Magnetic moments of DyY9FeIn3 (P63/mmc)

The starting structure is that of Y10NiCd3 (P63/mmc), with the Y on one of its sites replaced by Dy, Ni replaced by Fe, and Cd replaced by In.

VASP relaxed the atoms and the lattice in PBE, with PBE PAW potentials (Fe_pv, Y_sv, In_d, Dy_3), a 520 eV cutoff, Gaussian smearing of 0.1 eV and 3×3×3 k-points along the computed cell's own vectors. The spins are collinear and spin–orbit coupling is left out, so no moment has an orbital part. An atom's moment is the part within a sphere round it, so the atoms' moments needn't add up to the cell's.

Computing times, on virtual CPUs of a shared Intel Xeon server
Method | k-points | Work | Runs | Total CPU time
PBE (VASP) | 3×3×3 | 1 cell of 28 atoms, relaxed | 4 | 5 h
A total includes any relaxation, mostly from another method's geometry, and further runs for band edges, spin states, other properties or references, whose cells and meshes can differ.

The 4f electrons of Dy are frozen in the core, as in Dy³⁺, so no computed moment includes theirs. By Hund's rules the free ion has 10 μB, from spin and orbit together, and a crystal's field can lower that. The PBE formation energy is against the pure elements, each relaxed by the same method, and has no fitted corrections. In a test on known compounds, such values lay typically 0.05 eV per atom from measured enthalpies, and over 0.18 in one case of ten. It doesn't show whether the crystal is stable against other compounds.

The crystal is hexagonal (P63/mmc). Its 28-atom cell in JSON:
{"lattice_angstrom": [[9.7271, 0.0, 0.0], [-4.8636, 8.4239, 0.0], [0.0, 0.0, 9.7036]], "species": ["Fe", "Fe", "Y", "Y", "Y", "Y", "Y", "Y", "Y", "Y", "Y", "Y", "Y", "Y", "Y", "Y", "Y", "Y", "Y", "Y", "In", "In", "In", "In", "In", "In", "Dy", "Dy"], "fractional": [[0.6667, 0.3333, 0.75], [0.3333, 0.6667, 0.25], [0.4594, 0.9187, 0.75], [0.0813, 0.5406, 0.75], [0.4594, 0.5406, 0.75], [0.5406, 0.0813, 0.25], [0.9187, 0.4594, 0.25], [0.5406, 0.4594, 0.25], [0.7881, 0.5762, 0.9355], [0.4238, 0.2119, 0.9355], [0.7881, 0.2119, 0.9355], [0.2119, 0.4238, 0.0645], [0.5762, 0.7881, 0.0645], [0.2119, 0.7881, 0.0645], [0.2119, 0.4238, 0.4355], [0.5762, 0.7881, 0.4355], [0.2119, 0.7881, 0.4355], [0.7881, 0.5762, 0.5645], [0.4238, 0.2119, 0.5645], [0.7881, 0.2119, 0.5645], [0.117, 0.2339, 0.75], [0.7661, 0.883, 0.75], [0.117, 0.883, 0.75], [0.883, 0.7661, 0.25], [0.2339, 0.117, 0.25], [0.883, 0.117, 0.25], [0.0, 0.0, 0.0], [0.0, 0.0, 0.5]]}

Spin moments in μB, without the 4f electrons of Dy, in the same order of atoms:
PBE: 0.00 0.00 0.00 0.00 0.00 0.00 0.00 0.00 0.00 0.00 0.00 0.00 0.00 0.00 0.00 0.00 0.00 0.00 0.00 0.00 0.00 0.00 0.00 0.00 0.00 0.00 0.00 0.00

Property | Method and value
Net spin moment of the 28-atom cell, without the 4f electrons of Dy | PBE gives 0.00 μB
Formation energy | PBE gives −0.283 eV/atom
Volume | PBE gives 28.40 Å³ per atom

In PBE the state given has no atom with a moment of 0.1 μB or more, and no gap or one of under 0.1 eV. Its spins started with sizes of 3 μB on Fe. The crystal was first relaxed from a start with parallel spins, and one other pattern of signs was then tried at that geometry. That ended with much the same moments as the first. An order that wasn't tried may lie lower. The relaxation kept the symmetry of the atoms and their starting spins. Any distortions of under 0.02 Å were then averaged out.